Relaxed structures: GeC

In GeC, every Ge atom was replaced by Si or Sn. Each began in the structure of GeC, and the atoms and the lattice relaxed within its symmetry.

GeC (I-4m2), unstable to distortion according to a learned potential, relaxed in PBEsol:
{"group": "I-4m2", "cell": {"a": 3.202, "c": 23.837}, "sites": [["C", "2c", 0, 0.5, 0.25], ["C", "4e", 0, 0, 0.2164], ["C", "4f", 0, 0.5, 0.0483], ["Ge", "2a", 0, 0, 0], ["Ge", "4e", 0, 0, 0.404], ["Ge", "4f", 0, 0.5, 0.6696]]}

SiC (I-4m2), relaxed in PBEsol:
{"group": "I-4m2", "cell": {"a": 2.952, "c": 24.161}, "sites": [["C", "2d", 0, 0.5, 0.75], ["C", "4e", 0, 0, 0.2857], ["C", "4f", 0, 0.5, 0.5465], ["Si", "2b", 0, 0, 0.5], ["Si", "4e", 0, 0, 0.0924], ["Si", "4f", 0, 0.5, 0.1667]]}

SnC (I-4m2), unstable to distortion according to a learned potential, relaxed in PBEsol:
{"group": "I-4m2", "cell": {"a": 3.486, "c": 27.053}, "sites": [["C", "2c", 0, 0.5, 0.25], ["C", "4e", 0, 0, 0.2243], ["C", "4f", 0, 0.5, 0.0478], ["Sn", "2a", 0, 0, 0], ["Sn", "4e", 0, 0, 0.4048], ["Sn", "4f", 0, 0.5, 0.679]]}

SnC (I-4m2), held on the lattice of GeC, relaxed in PBEsol:
{"group": "I-4m2", "cell": {"a": 3.202, "c": 23.838}, "sites": [["C", "2c", 0, 0.5, 0.25], ["C", "4e", 0, 0, 0.2281], ["C", "4f", 0, 0.5, 0.0492], ["Sn", "2a", 0, 0, 0], ["Sn", "4e", 0, 0, 0.4021], ["Sn", "4f", 0, 0.5, 0.6796]]}
